Crystal record: Hf3Ti2C2N3 (R3m)

This crystal was modelled from Hf3Cr2C2N3 (R3m; itself made from HfN by substitution) by replacing Cr by Ti.

Our DFT code relaxed the cell in PBEsol, with our DFT code's soft PAW datasets, plane waves to 420 eV, Gaussian smearing of 0.1 eV. A copy was also relaxed with the machine-learned potential MACE-MPA-0.

Computing times, on virtual CPUs of a shared AMD EPYC server
Method | k-points | One run
PBEsol (our DFT code) | 12×12×12 | 2.1 min on 1 CPU
r2SCAN (VASP) | 12×12×12 | not given
HSE06 (our DFT code) | 11×11×11 | 71 s on 16 CPUs
MACE-MPA-0 | n/a | under 1 s on 1 CPU
One run is the wall time to compute the 10-atom cell from scratch, at fixed geometry with those k-points, plus any analysis of its bands, orbitals and charges, which differs between methods.

The formation energy's elemental references include diamond-cubic C. The density of states is a broadened average over interpolated bands, and can be 20% or more from the value at the Fermi level itself.

data_Hf3Ti2C2N3
_symmetry_space_group_name_H-M 'R3m'
_symmetry_Int_Tables_number 160
_cell_length_a 3.146
_cell_length_b 3.146
_cell_length_c 38.187
_cell_angle_alpha 90
_cell_angle_beta 90
_cell_angle_gamma 120
loop_
_atom_site_label
_atom_site_fract_x
_atom_site_fract_y
_atom_site_fract_z
C1 0 0 0.8987
C2 0 0 0.0998
N1 0 0 0.3027
N2 0 0 0.4964
N3 0 0 0.7026
Ti1 0 0 0.7967
Ti2 0 0 0.4026
Hf1 0 0 0.0034
Hf2 0 0 0.5998
Hf3 0 0 0.1974

At 0 K, MACE-MPA-0 finds no imaginary vibration in a supercell of 40 atoms.

Formation energy (eV/atom): PBEsol gives −1.531, MACE-MPA-0 gives −1.487
Volume per atom (Å³): PBEsol gives 10.91, MACE-MPA-0 gives 11.13
Bulk modulus (GPa): MACE-MPA-0 gives 256
Density of states at E_F (states/eV per atom): PBEsol gives 0.26

It has no band gap in PBEsol, and the states at the Fermi level are mainly Ti d and Hf d. It has none in HSE06 either.